Relaxed structures: Li3Sb

In Li3Sb, every Sb atom was replaced by P, As or Bi. Each began in the structure of Li3Sb, and the atoms and the lattice relaxed within its symmetry.

Li3Sb (P63/mmc), relaxed in PBE (Quantum ESPRESSO):
{"group": "P6_3/mmc", "cell": {"a": 4.674, "c": 8.314}, "sites": [["Li", "2b", 0, 0, 0.25], ["Li", "4f", "1/3", "2/3", 0.5877], ["Sb", "2c", "1/3", "2/3", 0.25]]}

Li3P (P63/mmc), relaxed in PBE (Quantum ESPRESSO):
{"group": "P6_3/mmc", "cell": {"a": 4.228, "c": 7.555}, "sites": [["Li", "2b", 0, 0, 0.25], ["Li", "4f", "1/3", "2/3", 0.584], ["P", "2c", "1/3", "2/3", 0.25]]}

Li3As (P63/mmc), relaxed in PBE (Quantum ESPRESSO):
{"group": "P6_3/mmc", "cell": {"a": 4.368, "c": 7.797}, "sites": [["As", "2c", "1/3", "2/3", 0.25], ["Li", "2b", 0, 0, 0.25], ["Li", "4f", "1/3", "2/3", 0.5846]]}

Li3Bi (P63/mmc), relaxed in PBE (Quantum ESPRESSO):
{"group": "P6_3/mmc", "cell": {"a": 4.789, "c": 8.51}, "sites": [["Bi", "2c", "1/3", "2/3", 0.25], ["Li", "2b", 0, 0, 0.25], ["Li", "4f", "1/3", "2/3", 0.5877]]}

Li3As (P63/mmc), held on the lattice of Li3Sb, relaxed in PBE (Quantum ESPRESSO):
{"group": "P6_3/mmc", "cell": {"a": 4.674, "c": 8.313}, "sites": [["As", "2c", "1/3", "2/3", 0.25], ["Li", "2b", 0, 0, 0.25], ["Li", "4f", "1/3", "2/3", 0.5821]]}

Li3As (P63/mmc), held on the lattice of Li3Sb, relaxed in PBEsol (GPAW):
{"group": "P6_3/mmc", "cell": {"a": 4.654, "c": 8.278}, "sites": [["As", "2c", "1/3", "2/3", 0.25], ["Li", "2b", 0, 0, 0.25], ["Li", "4f", "1/3", "2/3", 0.5822]]}
